Relaxed structures: Sn3N2P2

In Sn3N2P2, one P atom in 8 (5-fold site) was replaced by C, S or Se. All runs used one cell of 28 atoms, in which the atoms and the lattice relaxed.

C substituting for P (5-fold site) in Sn3N2P2 (P21/m), 1 in 8, relaxed in PBEsol:
28
Lattice="0 7.7535 0 3.7572 3.8767 -7.1187 -9.276 0 -1.0069" pbc="T T T"
C -3.178 10.661 -7.533
P 0.098 4.827 -7.443
P 0.098 8.742 -7.443
P -5.001 10.661 -7.099
P -5.59 6.784 -6.982
Sn 1.192 6.784 -6.303
Sn 1.338 10.661 -6.269
Sn -2.195 2.908 -5.473
Sn -5.193 4.856 -5.372
Sn -5.193 8.713 -5.372
Sn -2.114 6.784 -5.273
N -3.093 4.888 -5.038
N -3.093 8.681 -5.038
N -0.199 2.908 -4.867
N -0.092 6.784 -4.725
N -5.349 5.028 -3.32
N -5.349 8.541 -3.32
N -2.421 2.908 -3.161
N -2.345 6.784 -3.055
Sn -0.326 2.908 -2.847
Sn -3.314 4.848 -2.831
Sn -3.314 8.72 -2.831
Sn -0.263 6.784 -2.702
Sn -6.654 0.849 -1.72
Sn -6.654 4.966 -1.72
P 0.13 1.021 -1.23
P 0.13 4.795 -1.23
P -5.564 2.908 -0.683

S substituting for P (5-fold site) in Sn3N2P2 (P21/m), 1 in 8, relaxed in PBEsol:
28
Lattice="0 7.867 0 3.8047 3.9335 -7.3053 -9.3211 0 -0.9934" pbc="T T T"
P 0.162 4.946 -7.594
P 0.162 8.821 -7.594
P -5.58 6.884 -7.035
P -5.633 10.817 -7.006
Sn 1.239 6.884 -6.417
Sn 1.185 10.817 -6.434
Sn -5.189 4.918 -5.476
Sn -5.189 8.849 -5.476
Sn -2.168 2.95 -5.352
Sn -2.148 6.884 -5.421
N -3.086 4.908 -5.137
N -3.086 8.859 -5.137
N -0.145 2.95 -4.86
N -0.121 6.884 -4.867
N -5.355 4.953 -3.439
N -5.355 8.814 -3.439
N -2.406 6.884 -3.179
N -2.405 2.95 -3.141
Sn -3.337 4.921 -2.86
Sn -3.337 8.846 -2.86
Sn -0.302 2.95 -2.815
Sn -0.302 6.884 -2.838
Sn -6.73 1.07 -1.929
Sn -6.73 4.83 -1.929
P 0.081 0.968 -1.264
P 0.081 4.932 -1.264
P -5.562 2.95 -0.692
S -5.971 6.884 -0.723

Se substituting for P (5-fold site) in Sn3N2P2 (P21/m), 1 in 8, relaxed in PBEsol:
28
Lattice="0 7.9064 0 3.7881 3.9532 -7.3219 -9.3192 0 -1.0162" pbc="T T T"
P 0.172 4.975 -7.613
P 0.172 8.861 -7.613
P -5.58 6.918 -7.056
P -5.63 10.871 -7.05
Sn 1.236 6.918 -6.423
Sn 1.178 10.871 -6.439
Sn -5.185 4.934 -5.514
Sn -5.185 8.902 -5.514
Sn -2.157 6.918 -5.435
Sn -2.179 2.965 -5.344
N -3.087 4.935 -5.147
N -3.087 8.902 -5.147
N -0.153 2.965 -4.862
N -0.132 6.918 -4.876
N -5.371 4.941 -3.477
N -5.371 8.895 -3.477
N -2.429 6.918 -3.194
N -2.43 2.965 -3.15
Sn -3.356 4.946 -2.878
Sn -3.356 8.891 -2.878
Sn -0.329 2.965 -2.817
Sn -0.324 6.918 -2.845
Sn -6.765 1.137 -1.984
Sn -6.765 4.793 -1.984
P 0.048 0.978 -1.273
P 0.048 4.952 -1.273
Se -5.851 6.918 -0.766
P -5.569 2.965 -0.704
